Relaxed structures: Y8GaSb3Te4

In Y8GaSb3Te4, every Ga atom was replaced by Al, Fe or In. Each began in the structure of Y8GaSb3Te4, and the atoms and the lattice relaxed within its symmetry.

Y8GaSb3Te4 (R-3m), relaxed in PBEsol (VASP):
{"group": "R-3m", "cell": {"a": 8.593, "c": 21.098}, "sites": [["Ga", "3a", 0, 0, 0], ["Sb", "9e", 0, 0.5, 0], ["Te", "3b", 0, 0, 0.5], ["Te", "9d", 0, 0.5, 0.5], ["Y", "6c", 0, 0, 0.2534], ["Y", "18h", 0.0128, 0.5064, 0.7443]]}

Y8AlSb3Te4 (R-3m), relaxed in PBEsol (VASP):
{"group": "R-3m", "cell": {"a": 8.608, "c": 21.149}, "sites": [["Al", "3a", 0, 0, 0], ["Sb", "9e", 0, 0.5, 0], ["Te", "3b", 0, 0, 0.5], ["Te", "9d", 0, 0.5, 0.5], ["Y", "6c", 0, 0, 0.2535], ["Y", "18h", 0.0076, 0.5038, 0.7457]]}

Y8FeSb3Te4 (R-3m), relaxed in PBEsol (VASP):
{"group": "R-3m", "cell": {"a": 8.51, "c": 21.256}, "sites": [["Fe", "3a", 0, 0, 0], ["Sb", "9e", 0, 0.5, 0], ["Te", "3b", 0, 0, 0.5], ["Te", "9d", 0, 0.5, 0.5], ["Y", "6c", 0, 0, 0.2532], ["Y", "18h", 0.0313, 0.5157, 0.7404]]}

Y8InSb3Te4 (R-3m), relaxed in PBEsol (VASP):
{"group": "R-3m", "cell": {"a": 8.641, "c": 21.174}, "sites": [["In", "3a", 0, 0, 0], ["Sb", "9e", 0, 0.5, 0], ["Te", "3b", 0, 0, 0.5], ["Te", "9d", 0, 0.5, 0.5], ["Y", "6c", 0, 0, 0.2535], ["Y", "18h", 0.0031, 0.5015, 0.7467]]}
